Relaxed structures: TiSiC2

The Si and Ti atoms of TiSiC2 were arranged in different patterns on the sites that they share. All patterns used one cell of 16 atoms with 8 of these sites, and the atoms and the lattice relaxed.

TiSiC2 (R3m), R3m order with 25% unlike pairs, relaxed in r2SCAN (VASP):
{"group": "R3m", "cell": {"a": 3.185, "c": 31.987}, "sites": [["C", "3a", 0, 0, 0.2553], ["C", "3a", 0, 0, 0.5001], ["C", "3a", 0, 0, 0.744], ["C", "3a", 0, 0, 0.9995], ["Si", "3a", 0, 0, 0.6852], ["Si", "3a", 0, 0, 0.9398], ["Ti", "3a", 0, 0, 0.1901], ["Ti", "3a", 0, 0, 0.436]]}

TiSiC2 (R3m), R3m order with 25% unlike pairs, relaxed in PBEsol (VASP):
{"group": "R3m", "cell": {"a": 3.172, "c": 31.882}, "sites": [["C", "3a", 0, 0, 0.0005], ["C", "3a", 0, 0, 0.2557], ["C", "3a", 0, 0, 0.4998], ["C", "3a", 0, 0, 0.745], ["Si", "3a", 0, 0, 0.0606], ["Si", "3a", 0, 0, 0.3148], ["Ti", "3a", 0, 0, 0.5636], ["Ti", "3a", 0, 0, 0.81]]}

TiSiC2 (R3m), R3m order with 50% unlike pairs, relaxed in r2SCAN (VASP):
{"group": "R3m", "cell": {"a": 3.184, "c": 16.03}, "sites": [["C", "3a", 0, 0, 0.0065], ["C", "3a", 0, 0, 0.4943], ["Si", "3a", 0, 0, 0.1249], ["Ti", "3a", 0, 0, 0.6243]]}

TiSiC2 (R3m), R3m order with 50% unlike pairs, relaxed in PBEsol (VASP):
{"group": "R3m", "cell": {"a": 3.17, "c": 15.991}, "sites": [["C", "3a", 0, 0, 0.5054], ["C", "3a", 0, 0, 0.9937], ["Si", "3a", 0, 0, 0.8748], ["Ti", "3a", 0, 0, 0.3761]]}

TiSiC2 (R3m), R3m order with 38% unlike pairs, relaxed in r2SCAN (VASP):
{"group": "R3m", "cell": {"a": 3.184, "c": 64.04}, "sites": [["C", "3a", 0, 0, 0.1273], ["C", "3a", 0, 0, 0.2496], ["C", "3a", 0, 0, 0.3772], ["C", "3a", 0, 0, 0.4993], ["C", "3a", 0, 0, 0.6216], ["C", "3a", 0, 0, 0.7492], ["C", "3a", 0, 0, 0.8774], ["C", "3a", 0, 0, 0.9992], ["Si", "3a", 0, 0, 0.1569], ["Si", "3a", 0, 0, 0.2795], ["Si", "3a", 0, 0, 0.4069], ["Si", "3a", 0, 0, 0.9068], ["Ti", "3a", 0, 0, 0.0313], ["Ti", "3a", 0, 0, 0.5318], ["Ti", "3a", 0, 0, 0.6542], ["Ti", "3a", 0, 0, 0.7817]]}

TiSiC2 (R3m), R3m order with 38% unlike pairs, relaxed in PBEsol (VASP):
{"group": "R3m", "cell": {"a": 3.171, "c": 63.857}, "sites": [["C", "3a", 0, 0, 0.1272], ["C", "3a", 0, 0, 0.2496], ["C", "3a", 0, 0, 0.3771], ["C", "3a", 0, 0, 0.4994], ["C", "3a", 0, 0, 0.6218], ["C", "3a", 0, 0, 0.7493], ["C", "3a", 0, 0, 0.8773], ["C", "3a", 0, 0, 0.9992], ["Si", "3a", 0, 0, 0.157], ["Si", "3a", 0, 0, 0.2796], ["Si", "3a", 0, 0, 0.4069], ["Si", "3a", 0, 0, 0.9068], ["Ti", "3a", 0, 0, 0.0311], ["Ti", "3a", 0, 0, 0.5317], ["Ti", "3a", 0, 0, 0.6543], ["Ti", "3a", 0, 0, 0.7816]]}

TiSiC2 (R3m), R3m order with 12% unlike pairs, relaxed in r2SCAN (VASP):
{"group": "R3m", "cell": {"a": 3.183, "c": 64.022}, "sites": [["C", "3a", 0, 0, 0.125], ["C", "3a", 0, 0, 0.253], ["C", "3a", 0, 0, 0.3698], ["C", "3a", 0, 0, 0.5027], ["C", "3a", 0, 0, 0.6253], ["C", "3a", 0, 0, 0.7473], ["C", "3a", 0, 0, 0.8807], ["C", "3a", 0, 0, 0.9977], ["Si", "3a", 0, 0, 0.0275], ["Si", "3a", 0, 0, 0.2826], ["Si", "3a", 0, 0, 0.655], ["Si", "3a", 0, 0, 0.91], ["Ti", "3a", 0, 0, 0.1571], ["Ti", "3a", 0, 0, 0.4023], ["Ti", "3a", 0, 0, 0.5347], ["Ti", "3a", 0, 0, 0.7794]]}

TiSiC2 (R3m), R3m order with 12% unlike pairs, relaxed in PBEsol (VASP):
{"group": "R3m", "cell": {"a": 3.17, "c": 63.816}, "sites": [["C", "3a", 0, 0, 0.0021], ["C", "3a", 0, 0, 0.1196], ["C", "3a", 0, 0, 0.2525], ["C", "3a", 0, 0, 0.3746], ["C", "3a", 0, 0, 0.4975], ["C", "3a", 0, 0, 0.6299], ["C", "3a", 0, 0, 0.7472], ["C", "3a", 0, 0, 0.875], ["Si", "3a", 0, 0, 0.0901], ["Si", "3a", 0, 0, 0.3449], ["Si", "3a", 0, 0, 0.7174], ["Si", "3a", 0, 0, 0.9722], ["Ti", "3a", 0, 0, 0.2206], ["Ti", "3a", 0, 0, 0.4657], ["Ti", "3a", 0, 0, 0.5975], ["Ti", "3a", 0, 0, 0.8431]]}
